Relaxed structures: Co3Al

In Co3Al, one Co atom in 24 (next to 4 Al and 4 Co) was replaced by Fe, Cu or Ir. All runs used one cell of 32 atoms, in which the atoms and the lattice relaxed.

Co3Al (Fm-3m), spin-polarized, relaxed in r2SCAN:
{"group": "Fm-3m", "cell": {"a": 5.655}, "sites": [["Al", "4b", 0, 0, 0.5], ["Co", "4a", 0, 0, 0], ["Co", "8c", 0.25, 0.25, 0.25]]}

Co3Al (Fm-3m), spin-polarized, relaxed in r2SCAN+rVV10:
{"group": "Fm-3m", "cell": {"a": 5.64}, "sites": [["Al", "4b", 0, 0, 0.5], ["Co", "4a", 0, 0, 0], ["Co", "8c", 0.25, 0.25, 0.25]]}

Fe substituting for Co (next to 4 Al and 4 Co) in Co3Al (Fm-3m), 1 in 24, spin-polarized, relaxed in r2SCAN:
{"group": "F-43m", "cell": {"a": 11.325}, "sites": [["Al", "16e", 0.1253, 0.1253, 0.3747], ["Al", "16e", 0.1269, 0.1269, 0.8731], ["Co", "4b", 0, 0, 0.5], ["Co", "4c", 0.25, 0.25, 0.25], ["Co", "4d", 0.25, 0.25, 0.75], ["Co", "16e", 0.1237, 0.1237, 0.1237], ["Co", "16e", 0.1246, 0.1246, 0.6246], ["Co", "24f", 0, 0, 0.2503], ["Co", "24g", 0.0006, 0.25, 0.25], ["Fe", "4a", 0, 0, 0]]}

Fe substituting for Co (next to 4 Al and 4 Co) in Co3Al (Fm-3m), 1 in 24, spin-polarized, relaxed in PBEsol:
{"group": "F-43m", "cell": {"a": 11.207}, "sites": [["Al", "16e", 0.1256, 0.1256, 0.3744], ["Al", "16e", 0.1261, 0.1261, 0.8739], ["Co", "4b", 0, 0, 0.5], ["Co", "4c", 0.25, 0.25, 0.25], ["Co", "4d", 0.25, 0.25, 0.75], ["Co", "16e", 0.123, 0.123, 0.123], ["Co", "16e", 0.125, 0.125, 0.625], ["Co", "24f", 0, 0, 0.2511], ["Co", "24g", 0.0006, 0.25, 0.25], ["Fe", "4a", 0, 0, 0]]}

Fe substituting for Co (next to 4 Al and 4 Co) in Co3Al (Fm-3m), 1 in 24, spin-polarized, relaxed in r2SCAN+rVV10:
{"group": "F-43m", "cell": {"a": 11.292}, "sites": [["Al", "16e", 0.1253, 0.1253, 0.3747], ["Al", "16e", 0.1268, 0.1268, 0.8732], ["Co", "4b", 0, 0, 0.5], ["Co", "4c", 0.25, 0.25, 0.25], ["Co", "4d", 0.25, 0.25, 0.75], ["Co", "16e", 0.1237, 0.1237, 0.1237], ["Co", "16e", 0.1246, 0.1246, 0.6246], ["Co", "24f", 0, 0, 0.2503], ["Co", "24g", 0.0005, 0.25, 0.25], ["Fe", "4a", 0, 0, 0]]}

Cu substituting for Co (next to 4 Al and 4 Co) in Co3Al (Fm-3m), 1 in 24, spin-polarized, relaxed in r2SCAN:
{"group": "F-43m", "cell": {"a": 11.329}, "sites": [["Al", "16e", 0.1245, 0.1245, 0.3755], ["Al", "16e", 0.1258, 0.1258, 0.8742], ["Co", "4b", 0, 0, 0.5], ["Co", "4c", 0.25, 0.25, 0.25], ["Co", "4d", 0.25, 0.25, 0.75], ["Co", "16e", 0.1249, 0.1249, 0.6249], ["Co", "16e", 0.1272, 0.1272, 0.1272], ["Co", "24f", 0, 0, 0.2487], ["Co", "24g", 0.0006, 0.25, 0.75], ["Cu", "4a", 0, 0, 0]]}

Cu substituting for Co (next to 4 Al and 4 Co) in Co3Al (Fm-3m), 1 in 24, spin-polarized, relaxed in PBEsol:
{"group": "F-43m", "cell": {"a": 11.218}, "sites": [["Al", "16e", 0.125, 0.125, 0.375], ["Al", "16e", 0.1257, 0.1257, 0.8743], ["Co", "4b", 0, 0, 0.5], ["Co", "4c", 0.25, 0.25, 0.25], ["Co", "4d", 0.25, 0.25, 0.75], ["Co", "16e", 0.1246, 0.1246, 0.6246], ["Co", "16e", 0.1261, 0.1261, 0.1261], ["Co", "24f", 0, 0, 0.2496], ["Co", "24g", 0.0004, 0.25, 0.75], ["Cu", "4a", 0, 0, 0]]}

Cu substituting for Co (next to 4 Al and 4 Co) in Co3Al (Fm-3m), 1 in 24, spin-polarized, relaxed in r2SCAN+rVV10:
{"group": "F-43m", "cell": {"a": 11.296}, "sites": [["Al", "16e", 0.1245, 0.1245, 0.3755], ["Al", "16e", 0.1258, 0.1258, 0.8742], ["Co", "4b", 0, 0, 0.5], ["Co", "4c", 0.25, 0.25, 0.25], ["Co", "4d", 0.25, 0.25, 0.75], ["Co", "16e", 0.1249, 0.1249, 0.6249], ["Co", "16e", 0.1271, 0.1271, 0.1271], ["Co", "24f", 0, 0, 0.2487], ["Co", "24g", 0.0006, 0.25, 0.75], ["Cu", "4a", 0, 0, 0]]}

Ir substituting for Co (next to 4 Al and 4 Co) in Co3Al (Fm-3m), 1 in 24, spin-polarized, relaxed in r2SCAN:
{"group": "F-43m", "cell": {"a": 11.364}, "sites": [["Al", "16e", 0.1244, 0.1244, 0.3756], ["Al", "16e", 0.1263, 0.1263, 0.8737], ["Co", "4b", 0, 0, 0.5], ["Co", "4c", 0.25, 0.25, 0.25], ["Co", "4d", 0.25, 0.25, 0.75], ["Co", "16e", 0.1249, 0.1249, 0.6249], ["Co", "16e", 0.1301, 0.1301, 0.1301], ["Co", "24f", 0, 0, 0.2501], ["Co", "24g", 0.0005, 0.25, 0.75], ["Ir", "4a", 0, 0, 0]]}

Ir substituting for Co (next to 4 Al and 4 Co) in Co3Al (Fm-3m), 1 in 24, spin-polarized, relaxed in PBEsol:
{"group": "F-43m", "cell": {"a": 11.252}, "sites": [["Al", "16e", 0.1242, 0.1242, 0.3758], ["Al", "16e", 0.1275, 0.1275, 0.8725], ["Co", "4b", 0, 0, 0.5], ["Co", "4c", 0.25, 0.25, 0.25], ["Co", "4d", 0.25, 0.25, 0.75], ["Co", "16e", 0.1246, 0.1246, 0.6246], ["Co", "16e", 0.1296, 0.1296, 0.1296], ["Co", "24f", 0, 0, 0.2495], ["Co", "24g", 0.0002, 0.25, 0.75], ["Ir", "4a", 0, 0, 0]]}

Ir substituting for Co (next to 4 Al and 4 Co) in Co3Al (Fm-3m), 1 in 24, spin-polarized, relaxed in r2SCAN+rVV10:
{"group": "F-43m", "cell": {"a": 11.331}, "sites": [["Al", "16e", 0.1244, 0.1244, 0.3756], ["Al", "16e", 0.1264, 0.1264, 0.8736], ["Co", "4b", 0, 0, 0.5], ["Co", "4c", 0.25, 0.25, 0.25], ["Co", "4d", 0.25, 0.25, 0.75], ["Co", "16e", 0.1249, 0.1249, 0.6249], ["Co", "16e", 0.13, 0.13, 0.13], ["Co", "24f", 0, 0, 0.25], ["Co", "24g", 0.0004, 0.25, 0.75], ["Ir", "4a", 0, 0, 0]]}
